Relaxed structures: PbO

In PbO, one Pb atom in 16 was replaced by Si or Hf. All runs used one cell of 32 atoms, in which the atoms and the lattice relaxed.

Si substituting for Pb in PbO (Pbcm), 1 in 16, relaxed in r2SCAN+rVV10:
32
Lattice="-5.7498 5.2882 -4.7585 -5.9731 -5.5264 4.7869 5.9569 5.5413 4.7782" pbc="T T T"
O -4.988 4.713 -3.544
Pb -4.356 5.332 -1.386
Pb -7.135 2.55 -1.204
O -4.967 3.111 -1.134
Si 1.01 2.962 0.819
Pb -7.214 -0.013 1.118
Pb -1.339 0.114 1.127
Pb -4.369 2.707 1.09
Pb -1.353 5.504 1.119
Pb 1.483 8.098 1.146
O -6.51 2.121 1.251
O -0.507 2.289 1.251
O 0.761 4.597 1.31
O -4.913 4.862 1.272
O -0.662 7.619 1.268
O -5.048 -0.638 1.375
Pb -7.398 -2.896 3.439
Pb -4.534 -0.117 3.513
Pb -7.167 2.591 3.46
Pb -1.235 2.715 3.532
Pb 1.487 5.209 3.465
O -0.774 0.532 3.608
Pb -4.389 5.249 3.629
O -0.642 5.883 3.645
O -6.685 0.395 3.676
O -4.983 3.045 3.657
O -5.246 -2.316 3.915
O 0.891 3.121 3.871
Pb -1.311 0.036 5.867
Pb 1.423 2.713 5.989
O -0.764 2.249 6.082
O -0.822 0.505 8.433

Si substituting for Pb in PbO (Pbcm), 1 in 16, relaxed in rVV10:
32
Lattice="-5.6552 5.2811 -4.8624 -6.0533 -5.6761 4.9324 6.0039 5.6927 4.8839" pbc="T T T"
O -4.845 4.698 -3.63
Pb -4.265 5.326 -1.386
Pb -7.105 2.53 -1.205
O -4.862 3.03 -1.158
Si 1.073 2.993 0.842
Pb -4.306 2.65 1.148
Pb -7.25 -0.058 1.182
Pb -1.349 0.118 1.162
Pb -1.303 5.583 1.163
Pb 1.584 8.17 1.199
O -6.511 2.128 1.279
O -0.477 2.347 1.28
O 0.885 4.649 1.339
O -4.78 4.882 1.305
O -0.642 7.774 1.274
O -4.999 -0.689 1.415
Pb -7.458 -2.988 3.566
Pb -4.533 -0.182 3.63
Pb -7.15 2.575 3.577
Pb -1.212 2.77 3.628
Pb 1.545 5.264 3.589
O -0.848 0.515 3.688
O -0.648 5.939 3.715
O -6.753 0.309 3.768
O -4.884 2.953 3.755
Pb -4.309 5.224 3.758
O 0.989 3.096 3.985
O -5.231 -2.455 4.057
Pb -1.342 0.047 6.034
O -0.827 2.331 6.236
Pb 1.437 2.737 6.182
O -0.9 0.488 8.634

Hf substituting for Pb in PbO (Pbcm), 1 in 16, relaxed in r2SCAN+rVV10:
32
Lattice="-5.578 5.3074 -4.6217 -6.2058 -5.9697 4.6217 6.2058 5.9697 4.6217" pbc="T T T"
O -4.851 4.649 -3.466
Pb -4.204 5.162 -1.202
O -4.866 2.987 -1.141
Pb -7.087 2.495 -1.031
O -4.993 -1.136 1.155
Pb -7.874 0.045 1.155
Pb -1.358 0.093 1.155
O -6.336 1.942 1.155
O -0.508 2.273 1.155
Pb -4.233 2.552 1.155
Hf 1.233 3.116 1.155
O -4.755 4.727 1.155
O 1.071 5.075 1.155
Pb -1.091 5.846 1.155
O -0.36 7.949 1.155
Pb 1.798 8.405 1.155
Pb -7.355 -3.163 3.329
Pb -4.653 -0.373 3.263
Pb -7.087 2.495 3.342
O 1.077 3.29 3.261
O -6.789 0.256 3.417
O -0.751 0.577 3.467
O -4.866 2.987 3.452
Pb -4.204 5.162 3.513
O -0.583 6.226 3.516
Pb -1.149 2.806 3.603
O -5.129 -2.68 3.672
Pb 1.552 5.597 3.669
Pb -1.302 0.046 5.777
O -0.504 2.208 5.777
Pb 1.663 2.733 5.777
O -0.751 0.577 8.088

Hf substituting for Pb in PbO (Pbcm), 1 in 16, relaxed in rVV10:
32
Lattice="-5.5769 5.3543 -4.7542 -6.2558 -6.0761 4.7542 6.2558 6.0761 4.7542" pbc="T T T"
O -4.797 4.696 -3.566
O -4.821 2.962 -1.176
Pb -4.188 5.204 -1.234
Pb -7.117 2.521 -1.07
O -4.919 -1.155 1.189
Pb -7.881 0.028 1.189
Pb -1.374 0.084 1.189
O -6.403 1.98 1.189
O -0.559 2.351 1.189
Pb -4.23 2.539 1.189
Hf 1.23 3.174 1.189
O -4.702 4.779 1.189
O 1.143 5.161 1.189
Pb -1.086 5.931 1.189
O -0.393 8.105 1.189
Pb 1.843 8.502 1.189
O 1.138 3.304 3.324
Pb -7.417 -3.231 3.435
Pb -4.651 -0.408 3.375
Pb -7.117 2.521 3.447
O -6.844 0.224 3.52
O -0.807 0.564 3.564
O -4.821 2.962 3.553
Pb -4.188 5.204 3.612
O -0.588 6.3 3.612
Pb -1.162 2.846 3.696
O -5.118 -2.773 3.807
Pb 1.605 5.668 3.756
Pb -1.325 0.037 5.943
O -0.553 2.268 5.943
Pb 1.675 2.757 5.943
O -0.807 0.564 8.321
